Relaxed structures: K2TaVO6

Biaxial strain was applied to K2TaVO6 in the (001) plane. Positive strain is tensile. Indices refer to the conventional cell of the ordered crystal (Amm2). On the cubic axes of the simpler crystal in which V and Ta aren't told apart, (001) is of the type {110}. The atoms and the rest of the lattice relaxed, so that the only stress is the imposed one.

K2TaVO6 (Amm2), -0.75% biaxial strain in the (001) plane, relaxed in PBEsol:
{"group": "Amm2", "cell": {"a": 7.536, "b": 5.612, "c": 5.757}, "sites": [["K", "4c", 0.2563, 0, 0.5019], ["O", "4c", 0.261, 0, 0.0316], ["O", "4d", 0, 0.248, 0.7722], ["O", "4e", 0.5, 0.2331, 0.7777], ["Ta", "2a", 0, 0, 0.0057], ["V", "2b", 0.5, 0, 0.9579]]}

K2TaVO6 (Amm2), -1.5% biaxial strain in the (001) plane, relaxed in PBEsol:
{"group": "Amm2", "cell": {"a": 7.479, "b": 5.569, "c": 5.789}, "sites": [["K", "4c", 0.2564, 0, 0.5015], ["O", "4c", 0.2614, 0, 0.0332], ["O", "4d", 0, 0.2481, 0.7722], ["O", "4e", 0.5, 0.2342, 0.7772], ["Ta", "2a", 0, 0, 0.0052], ["V", "2b", 0.5, 0, 0.9569]]}

K2TaVO6 (Amm2), -2.25% biaxial strain in the (001) plane, relaxed in PBEsol:
{"group": "Amm2", "cell": {"a": 7.422, "b": 5.527, "c": 5.824}, "sites": [["K", "4c", 0.2566, 0, 0.5012], ["O", "4c", 0.2619, 0, 0.035], ["O", "4d", 0, 0.2482, 0.7722], ["O", "4e", 0.5, 0.2353, 0.7768], ["Ta", "2a", 0, 0, 0.0043], ["V", "2b", 0.5, 0, 0.9558]]}

K2TaVO6 (Amm2), -2.25% biaxial strain in the (001) plane, other dimensions held, relaxed in PBEsol:
{"group": "Amm2", "cell": {"a": 7.422, "b": 5.527, "c": 5.727}, "sites": [["K", "4c", 0.2566, 0, 0.5028], ["O", "4c", 0.2619, 0, 0.0337], ["O", "4d", 0, 0.2483, 0.7706], ["O", "4e", 0.5, 0.236, 0.7749], ["Ta", "2a", 0, 0, 0.0093], ["V", "2b", 0.5, 0, 0.957]]}
